Relaxed structures: Pb2ZrTiO6

In Pb2ZrTiO6, every Ti atom was replaced by Sn or Hf. Each began in the structure of Pb2ZrTiO6, and the atoms and the lattice relaxed within its symmetry.

Pb2ZrTiO6 (P4mm), relaxed in PBEsol (VASP):
{"group": "P4mm", "cell": {"a": 3.994, "c": 8.412}, "sites": [["O", "1b", 0.5, 0.5, 0.5226], ["O", "1b", 0.5, 0.5, 0.9957], ["O", "2c", 0, 0.5, 0.2326], ["O", "2c", 0, 0.5, 0.7557], ["Pb", "1a", 0, 0, 0.0457], ["Pb", "1a", 0, 0, 0.577], ["Ti", "1b", 0.5, 0.5, 0.7846], ["Zr", "1b", 0.5, 0.5, 0.2882]]}

Pb2ZrTiO6 (P4mm), relaxed in LDA (GPAW):
{"group": "P4mm", "cell": {"a": 3.951, "c": 8.303}, "sites": [["O", "1b", 0.5, 0.5, 0.5227], ["O", "1b", 0.5, 0.5, 0.9975], ["O", "2c", 0, 0.5, 0.2326], ["O", "2c", 0, 0.5, 0.7547], ["Pb", "1a", 0, 0, 0.0463], ["Pb", "1a", 0, 0, 0.5762], ["Ti", "1b", 0.5, 0.5, 0.7845], ["Zr", "1b", 0.5, 0.5, 0.2883]]}

Pb2ZrTiO6 (P4mm), relaxed in r2SCAN (VASP):
{"group": "P4mm", "cell": {"a": 3.996, "c": 8.502}, "sites": [["O", "1b", 0.5, 0.5, 0.5211], ["O", "1b", 0.5, 0.5, 0.9939], ["O", "2c", 0, 0.5, 0.2316], ["O", "2c", 0, 0.5, 0.7539], ["Pb", "1a", 0, 0, 0.0493], ["Pb", "1a", 0, 0, 0.5801], ["Ti", "1b", 0.5, 0.5, 0.7851], ["Zr", "1b", 0.5, 0.5, 0.2898]]}

Pb2ZrSnO6 (P4mm), unstable to distortion according to a learned potential, relaxed in r2SCAN (VASP):
{"group": "P4mm", "cell": {"a": 4.119, "c": 8.31}, "sites": [["O", "1b", 0.5, 0.5, 0.012], ["O", "1b", 0.5, 0.5, 0.5207], ["O", "2c", 0, 0.5, 0.2455], ["O", "2c", 0, 0.5, 0.7438], ["Pb", "1a", 0, 0, 0.0598], ["Pb", "1a", 0, 0, 0.5666], ["Sn", "1b", 0.5, 0.5, 0.7738], ["Zr", "1b", 0.5, 0.5, 0.2785]]}

Pb2ZrHfO6 (P4mm), unstable to distortion according to a learned potential, relaxed in PBEsol (VASP):
{"group": "P4mm", "cell": {"a": 4.107, "c": 8.425}, "sites": [["Hf", "1b", 0.5, 0.5, 0.7783], ["O", "1b", 0.5, 0.5, 0.012], ["O", "1b", 0.5, 0.5, 0.5162], ["O", "2c", 0, 0.5, 0.2431], ["O", "2c", 0, 0.5, 0.746], ["Pb", "1a", 0, 0, 0.0611], ["Pb", "1a", 0, 0, 0.565], ["Zr", "1b", 0.5, 0.5, 0.2796]]}

Pb2ZrHfO6 (P4mm), unstable to distortion according to a learned potential, relaxed in LDA (GPAW):
{"group": "P4mm", "cell": {"a": 4.064, "c": 8.374}, "sites": [["Hf", "1b", 0.5, 0.5, 0.7798], ["O", "1b", 0.5, 0.5, 0.0137], ["O", "1b", 0.5, 0.5, 0.5151], ["O", "2c", 0, 0.5, 0.2427], ["O", "2c", 0, 0.5, 0.7431], ["Pb", "1a", 0, 0, 0.0639], ["Pb", "1a", 0, 0, 0.5648], ["Zr", "1b", 0.5, 0.5, 0.2813]]}

Pb2ZrHfO6 (P4mm), unstable to distortion according to a learned potential, relaxed in r2SCAN (VASP):
{"group": "P4mm", "cell": {"a": 4.111, "c": 8.468}, "sites": [["Hf", "1b", 0.5, 0.5, 0.779], ["O", "1b", 0.5, 0.5, 0.0106], ["O", "1b", 0.5, 0.5, 0.5156], ["O", "2c", 0, 0.5, 0.2416], ["O", "2c", 0, 0.5, 0.745], ["Pb", "1a", 0, 0, 0.0634], ["Pb", "1a", 0, 0, 0.5681], ["Zr", "1b", 0.5, 0.5, 0.2805]]}

Pb2ZrSnO6 (P4mm), held on the lattice of Pb2ZrTiO6, relaxed in r2SCAN (VASP):
{"group": "P4mm", "cell": {"a": 3.997, "c": 8.494}, "sites": [["O", "1b", 0.5, 0.5, 0.0124], ["O", "1b", 0.5, 0.5, 0.5228], ["O", "2c", 0, 0.5, 0.2423], ["O", "2c", 0, 0.5, 0.7413], ["Pb", "1a", 0, 0, 0.0567], ["Pb", "1a", 0, 0, 0.5638], ["Sn", "1b", 0.5, 0.5, 0.78], ["Zr", "1b", 0.5, 0.5, 0.2875]]}
